Relaxed structures: Ti2Ru3Ga

One point defect at a time was put into Ti2Ru3Ga: Ti vacancy; Ga vacancy; Ru vacancy (next to 8 Ti). The perfect cell has 24 atoms. Its lattice was held, and the atoms relaxed.

Ti2Ru3Ga (P4/mmm), relaxed in r2SCAN+SOC:
{"group": "P4/mmm", "cell": {"a": 3.059, "c": 9.037}, "sites": [["Ga", "1b", 0, 0, 0.5], ["Ru", "1c", 0.5, 0.5, 0], ["Ru", "2h", 0.5, 0.5, 0.3356], ["Ti", "2g", 0, 0, 0.1719]]}

A neutral Ti vacancy in Ti2Ru3Ga (P4/mmm), 24-atom cell, relaxed in r2SCAN:
{"group": "I4mm", "cell": {"a": 6.117, "c": 18.075}, "sites": [["Ga", "2a", 0, 0, 0.2495], ["Ga", "2a", 0, 0, 0.7463], ["Ga", "4b", 0, 0.5, 0.2496], ["Ru", "8c", 0.2457, 0.2457, 0.1665], ["Ru", "8c", 0.2483, 0.2483, 0.0001], ["Ru", "8c", 0.2494, 0.2494, 0.832], ["Ti", "2a", 0, 0, 0.4178], ["Ti", "2a", 0, 0, 0.5871], ["Ti", "2a", 0, 0, 0.9162], ["Ti", "4b", 0, 0.5, 0.0867], ["Ti", "4b", 0, 0.5, 0.4151]]}

A neutral Ti vacancy in Ti2Ru3Ga (P4/mmm), 24-atom cell, relaxed in PBEsol:
{"group": "I4mm", "cell": {"a": 6.085, "c": 17.975}, "sites": [["Ga", "2a", 0, 0, 0.2497], ["Ga", "2a", 0, 0, 0.7462], ["Ga", "4b", 0, 0.5, 0.2494], ["Ru", "8c", 0.2452, 0.2452, 0.1661], ["Ru", "8c", 0.2478, 0.2478, 0.0004], ["Ru", "8c", 0.2494, 0.2494, 0.8321], ["Ti", "2a", 0, 0, 0.418], ["Ti", "2a", 0, 0, 0.587], ["Ti", "2a", 0, 0, 0.9166], ["Ti", "4b", 0, 0.5, 0.0863], ["Ti", "4b", 0, 0.5, 0.4153]]}

A neutral Ti vacancy in Ti2Ru3Ga (P4/mmm), 24-atom cell, relaxed in r2SCAN+SOC:
{"group": "I4mm", "cell": {"a": 6.118, "c": 18.073}, "sites": [["Ga", "2a", 0, 0, 0.2495], ["Ga", "2a", 0, 0, 0.7464], ["Ga", "4b", 0, 0.5, 0.2496], ["Ru", "8c", 0.2458, 0.2458, 0.1665], ["Ru", "8c", 0.2483, 0.2483, 0.0002], ["Ru", "8c", 0.2495, 0.2495, 0.832], ["Ti", "2a", 0, 0, 0.4178], ["Ti", "2a", 0, 0, 0.5871], ["Ti", "2a", 0, 0, 0.9162], ["Ti", "4b", 0, 0.5, 0.0866], ["Ti", "4b", 0, 0.5, 0.415]]}

A neutral Ga vacancy in Ti2Ru3Ga (P4/mmm), 24-atom cell, relaxed in r2SCAN:
{"group": "I4/mmm", "cell": {"a": 6.117, "c": 18.075}, "sites": [["Ga", "2b", 0, 0, 0.5], ["Ga", "4c", 0, 0.5, 0], ["Ru", "8f", 0.25, 0.25, 0.25], ["Ru", "16m", 0.2477, 0.2477, 0.0814], ["Ti", "4e", 0, 0, 0.164], ["Ti", "4e", 0, 0, 0.3395], ["Ti", "8g", 0, 0.5, 0.1635]]}

A neutral Ga vacancy in Ti2Ru3Ga (P4/mmm), 24-atom cell, relaxed in PBEsol:
{"group": "I4/mmm", "cell": {"a": 6.085, "c": 17.975}, "sites": [["Ga", "2b", 0, 0, 0.5], ["Ga", "4c", 0, 0.5, 0], ["Ru", "8f", 0.25, 0.25, 0.25], ["Ru", "16m", 0.2469, 0.2469, 0.0813], ["Ti", "4e", 0, 0, 0.1642], ["Ti", "4e", 0, 0, 0.3395], ["Ti", "8g", 0, 0.5, 0.1634]]}

A neutral Ga vacancy in Ti2Ru3Ga (P4/mmm), 24-atom cell, relaxed in r2SCAN+SOC:
{"group": "I4/mmm", "cell": {"a": 6.118, "c": 18.073}, "sites": [["Ga", "2b", 0, 0, 0.5], ["Ga", "4c", 0, 0.5, 0], ["Ru", "8f", 0.25, 0.25, 0.25], ["Ru", "16m", 0.2477, 0.2477, 0.0813], ["Ti", "4e", 0, 0, 0.1641], ["Ti", "4e", 0, 0, 0.3394], ["Ti", "8g", 0, 0.5, 0.1635]]}

A neutral Ru vacancy (next to 8 Ti) in Ti2Ru3Ga (P4/mmm), 24-atom cell, relaxed in r2SCAN:
{"group": "I4/mmm", "cell": {"a": 6.117, "c": 18.075}, "sites": [["Ga", "8f", 0.25, 0.25, 0.25], ["Ru", "2a", 0, 0, 0], ["Ru", "4c", 0, 0.5, 0], ["Ru", "4e", 0, 0, 0.1654], ["Ru", "4e", 0, 0, 0.3326], ["Ru", "8g", 0, 0.5, 0.1667], ["Ti", "16m", 0.2495, 0.2495, 0.4137]]}

A neutral Ru vacancy (next to 8 Ti) in Ti2Ru3Ga (P4/mmm), 24-atom cell, relaxed in PBEsol:
{"group": "I4/mmm", "cell": {"a": 6.085, "c": 17.975}, "sites": [["Ga", "8f", 0.25, 0.25, 0.25], ["Ru", "2b", 0, 0, 0.5], ["Ru", "4c", 0, 0.5, 0], ["Ru", "4e", 0, 0, 0.1674], ["Ru", "4e", 0, 0, 0.335], ["Ru", "8g", 0, 0.5, 0.1665], ["Ti", "16m", 0.2492, 0.2492, 0.0859]]}

A neutral Ru vacancy (next to 8 Ti) in Ti2Ru3Ga (P4/mmm), 24-atom cell, relaxed in r2SCAN+SOC:
{"group": "I4/mmm", "cell": {"a": 6.118, "c": 18.073}, "sites": [["Ga", "8f", 0.25, 0.25, 0.25], ["Ru", "2a", 0, 0, 0], ["Ru", "4c", 0, 0.5, 0], ["Ru", "4e", 0, 0, 0.1654], ["Ru", "4e", 0, 0, 0.3326], ["Ru", "8g", 0, 0.5, 0.1667], ["Ti", "16m", 0.2495, 0.2495, 0.4138]]}
